Magnetic moments of Sb2Cr2O7 (Fd-3m)

The starting structure is that of Mn2Sb2O7 (Fd-3m), with Mn replaced by Cr.

Method
VASP relaxed the atoms and the lattice in PBE+U, with PBE PAW potentials (O, Cr_pv, Sb), a 520 eV cutoff, Gaussian smearing of 0.05 eV, U = 3.7 eV on Cr d and 4×4×4 k-points along the computed cell's own vectors. r2SCAN was run once at that geometry, with no U, from the same starting spins. Its potential for Cr has the 3p shell in the core. The spins are collinear and spin–orbit coupling is left out, so no moment has an orbital part. An atom's moment is the part within a sphere round it, so the atoms' moments needn't add up to the cell's. In a test, such moments on V to Ni lay typically 0.2 to 0.4 μB from measured ordered moments. In a test, a search of spin orders like the one below ended with antiparallel spins for three in four known antiferromagnets, and with parallel ones for seven in eight ferromagnets.

Computing times, on virtual CPUs of a shared Intel Xeon server
Method | k-points | Work | Runs | Total CPU time
PBE+U (VASP) | 4×4×4 | 1 cell of 22 atoms, relaxed | 5 | 76 min
r2SCAN (VASP) | 4×4×4 | 1 cell of 22 atoms, fixed geometry | 1 | 18 min
A total includes any relaxation, mostly from another method's geometry, and further runs for band edges, spin states, other properties or references, whose cells and meshes can differ.

In a metal, r2SCAN tends to overstate moments. The PBE+U formation energy is against the pure elements, each relaxed by the same method but with no U on Cr. It includes the fitted corrections of Wang et al. (2021) that the Materials Project uses: −0.687 eV for each O and −1.999 eV for each Cr. In a test on known compounds, such values lay typically 0.05 eV per atom from measured enthalpies, and over 0.18 in one case of ten. It doesn't show whether the crystal is stable against other compounds.

Structure
The crystal is cubic, Fd-3m (No. 227, origin choice 1), with a = 10.256 Å. These and the sites are of the conventional cell, and the computed one has 22 atoms.

Element | Site | Position | Spin moment in PBE+U (μB) | Spin moment in r2SCAN (μB)
O | 8b | 0, 0, 1/2 | −0.08 | −0.11
O | 48f | 0, 0, 0.2036 | 0.01 | 0.02
Cr | 16d | 0.1250, 0.1250, 0.6250 | 3.79 | 3.81
Sb | 16c | 0.1250, 0.1250, 0.1250 | 0.01 | 0.01

Results
Property | Method and value
Net spin moment of the 22-atom cell | PBE+U gives 16.00 μB, r2SCAN gives 15.97 μB
Formation energy | PBE+U gives −1.867 eV/atom
Volume | PBE+U gives 12.26 Å³ per atom

In PBE+U the state given has parallel spins, and no gap or one of under 0.1 eV. Its spins started with sizes of 4 μB on Cr. The crystal was first relaxed from a start with parallel spins, and two other patterns of signs were then tried at that geometry. The first state is the one given. The nearest other had antiparallel spins that don't cancel, with a net moment of 8.00 μB for this cell, and lay 7 meV per atom of Cr above it. So small a difference leaves the true order open. The relaxation kept the symmetry of the atoms and their starting spins. Any distortions of under 0.02 Å were then averaged out.